Computed properties of Cu3InAl2 (P4/mmm)

Cu3InAl2 was derived from Ni3InAl2 (P4/mmm) by replacing Ni by Cu.

Method
Structure relaxed by r2SCAN in a DFT program. Relaxed separately: the hybrid HSE06.

Computing times, on virtual CPUs of a shared Intel Xeon server
Method | k-points | One run
r2SCAN | 13×13×4 | 67 s on 1 CPU
r2SCAN+rVV10 | 13×13×4 | 41 s on 1 CPU
HSE12s | 11×11×3 | 69 s on 4 CPUs
HSE06 | 11×11×3 | 62 s on 4 CPUs
One run is the wall time to compute the 6-atom cell from scratch, at fixed geometry with those k-points, plus any analysis of its bands, orbitals and charges, which differs between methods.

A machine-learned potential finds that this structure, once disturbed, distorts and gains at least 38 meV per atom. The plasma energy is the unscreened one, from the bands' slopes on the Fermi surface, which was sampled on a fine grid of its own, and not on the k-mesh. It is not the plasmon's energy, which is shifted by transitions between bands. Among metals that have been measured, Drude fits to optical data mostly come within 10% of such values for simple and noble metals. They are up to about 40% lower for transition metals and their compounds, and lower still for strongly correlated ones. The mean over directions is a root mean square. The product ρλ of resistivity and mean free path follows from the Fermi surface alone, which was sampled on a fine grid of its own, and not on the k-mesh. It assumes one mean free path λ for all electrons, and gives neither ρ nor λ by itself. The smaller it is, the less resistivity a thin film's or wire's surfaces add. As a guide to real films it is rough: among metals that have been measured, fits to resistivity against thickness match it for some, and are larger for most, at times tenfold. The mean over directions is a harmonic one. HSE06 tends to make a metal's bands too wide and its moments too large, so a GGA is often nearer to measurement.

Structure
The crystal is tetragonal (P4/mmm). Its primitive cell in POSCAR format:
Cu3InAl2
1.0
2.9727 0 0
0 2.9727 0
0 0 9.7362
Al Cu In
2 3 1
Direct
0.5 0.5 0.1524
0.5 0.5 0.8476
0 0 0
0 0 0.2992
0 0 0.7008
0.5 0.5 0.5

Stability
At 0 K, PBEsol in a DFT program finds it unstable against strain, though HSE06 finds no imaginary vibration at the zone centre.

Properties
Method | Formation energy (eV/atom) | Volume per atom (Å³) | Drude plasma energy (mean over directions), in eV | Resistivity times mean free path, ρλ (mean over directions), in 10⁻¹⁶ Ω m²
r2SCAN | −0.058 | 14.34 | 7.02 | 10.2
HSE06 | −0.073 | 14.81 | n/a | n/a

It has no band gap in r2SCAN. It has none in HSE12s or HSE06 either.